Relaxed structures: Cu2GaAlO4

The amount of Mg in Cu2GaAlO4 was varied, by putting it in place of one Cu atom in cells of 32 and 16 atoms. In each cell the atoms and the lattice relaxed.

Mg substituting for Cu in Cu2GaAlO4 (P-3m1), 12.5% Mg, spin-polarized, relaxed in r2SCAN (VASP):
{"group": "P3m1", "cell": {"a": 5.827, "c": 11.484}, "sites": [["Al", "1c", "2/3", "1/3", 0.4992], ["Al", "3d", 0.1662, 0.3325, 0.4976], ["Cu", "1b", "1/3", "2/3", 0.2538], ["Cu", "3d", 0.0029, 0.5014, 0.7461], ["Cu", "3d", 0.3383, 0.1692, 0.2537], ["Ga", "1c", "2/3", "1/3", 0.0001], ["Ga", "3d", 0.1665, 0.333, 0.0025], ["Mg", "1a", 0, 0, 0.7468], ["O", "1a", 0, 0, 0.5779], ["O", "1a", 0, 0, 0.915], ["O", "1b", "1/3", "2/3", 0.0915], ["O", "1b", "1/3", "2/3", 0.4166], ["O", "3d", 0.0002, 0.5001, 0.5821], ["O", "3d", 0.0008, 0.5004, 0.9098], ["O", "3d", 0.3357, 0.1679, 0.4161], ["O", "3d", 0.3358, 0.1679, 0.0918]]}

Mg substituting for Cu in Cu2GaAlO4 (P-3m1), 12.5% Mg, spin-polarized, relaxed in PBEsol (VASP):
{"group": "P3m1", "cell": {"a": 5.838, "c": 11.461}, "sites": [["Al", "1c", "2/3", "1/3", 0.4991], ["Al", "3d", 0.1663, 0.3326, 0.4973], ["Cu", "1b", "1/3", "2/3", 0.2538], ["Cu", "3d", 0.0024, 0.5012, 0.7462], ["Cu", "3d", 0.3381, 0.169, 0.2536], ["Ga", "1c", "2/3", "1/3", 0], ["Ga", "3d", 0.1665, 0.3331, 0.0029], ["Mg", "1a", 0, 0, 0.747], ["O", "1a", 0, 0, 0.5783], ["O", "1a", 0, 0, 0.9149], ["O", "1b", "1/3", "2/3", 0.0919], ["O", "1b", "1/3", "2/3", 0.4162], ["O", "3d", 0.0002, 0.5001, 0.5828], ["O", "3d", 0.0008, 0.5004, 0.909], ["O", "3d", 0.3358, 0.1679, 0.4157], ["O", "3d", 0.336, 0.168, 0.0922]]}

Mg substituting for Cu in Cu2GaAlO4 (P-3m1), 25% Mg, relaxed in r2SCAN (VASP):
16
Lattice="2.9281 0 0 -1.4641 2.5358 0 0 0 23.0648" pbc="T T T"
O 0 1.691 0.989
Cu 0 1.691 2.846
O 0 1.691 4.709
Al 0 0 5.644
O 1.464 0.845 6.607
Mg 1.464 0.845 8.608
O 1.464 0.845 10.605
Ga 0 0 11.65
O 0 1.691 12.676
Cu 0 1.691 14.534
O 0 1.691 16.398
Al 0 0 17.338
O 1.464 0.845 18.279
Cu 1.464 0.845 20.141
O 1.464 0.845 21.999
Ga 0 0 23.026

Mg substituting for Cu in Cu2GaAlO4 (P-3m1), 25% Mg, relaxed in PBEsol (VASP):
16
Lattice="2.9331 0 0 -1.4665 2.5401 0 0 0 23.0154" pbc="T T T"
O 0 1.693 0.985
Cu 0 1.693 2.832
O 0 1.693 4.683
Al 0 0 5.621
O 1.467 0.847 6.588
Mg 1.467 0.847 8.59
O 1.467 0.847 10.591
Ga 0 0 11.638
O 0 1.693 12.664
Cu 0 1.693 14.51
O 0 1.693 16.362
Al 0 0 17.304
O 1.467 0.847 18.247
Cu 1.467 0.847 20.098
O 1.467 0.847 21.945
Ga 0 0 22.972
